CaZn2O3 (C2)

CaZn2O3 was derived from MgZn2O3 (C2; itself made from ZnO by substitution) by replacing Mg by Ca.

PBEsol: plane-wave DFT (VASP), gave the structure
PBE0@PBE: hybrid DFT (GPAW), at the PBEsol geometry
SevenNet-l3i5: machine-learned potential, relaxed for itself

Computing times, on virtual CPUs of a shared server
Method | k-points | One run
PBEsol (VASP) | 8×8×5 | not given
PBE0@PBE (GPAW) | 5×5×3 | 20 min on 8 CPUs
SevenNet-l3i5 | n/a | 1 s on 1 CPU
One run is the wall time to compute the 12-atom cell from scratch, at fixed geometry with those k-points, plus any analysis of its bands, orbitals and charges, which differs between methods.

Monoclinic, C2 (No. 5), with a = 10.529 Å, b = 4.822 Å, c = 6.651 Å, β = 108.6°
O 2b (0, 0.199, 1/2), 4c (0.1450, 0.734, 0.319), 4c (0.3252, 0.289, 0.131), 2a (0, 0.257, 0)
Ca 4c (0.1708, 0.490, 0.612)
Zn 4c (0.4945, 0.498, 0.237), 4c (0.1590, 0.511, 0.082)

Ca has 4 O at 2.21 to 2.22 Å; Zn has 4 O at 1.96 to 2.02 Å.

Property | Method and value
Band gap (eV) | PBEsol gives 1.64, PBE0@PBE gives 4.15
Formation energy (eV/atom) | PBEsol gives −1.931, SevenNet-l3i5 gives −1.870
Volume per atom (Å³) | PBEsol gives 13.34, SevenNet-l3i5 gives 13.98
Bulk modulus (GPa) | SevenNet-l3i5 gives 102
Harmonic-mean electron mass (m_e) | PBEsol gives 0.297

In PBEsol the gap is direct; the valence edge is mainly O p and Zn d; the conduction edge is mainly Zn s and O s.

At 0 K, SevenNet-l3i5 finds no imaginary vibration at the zone centre.